Relaxed structures: LiCuCl2

In LiCuCl2, every Cl atom was replaced by Br or I. Each began in the structure of LiCuCl2, and the atoms and the lattice relaxed within its symmetry.

LiCuBr2 (Pmn21), held on the lattice of LiCuCl2, relaxed in PBEsol (VASP):
{"group": "Pmn2_1", "cell": {"a": 3.805, "b": 6.516, "c": 6.209}, "sites": [["Br", "2a", 0, 0.5353, 0.0119], ["Br", "2a", 0, 0.9719, 0.427], ["Cu", "2a", 0, 0.1925, 0.1212], ["Li", "2a", 0, 0.2905, 0.69]]}
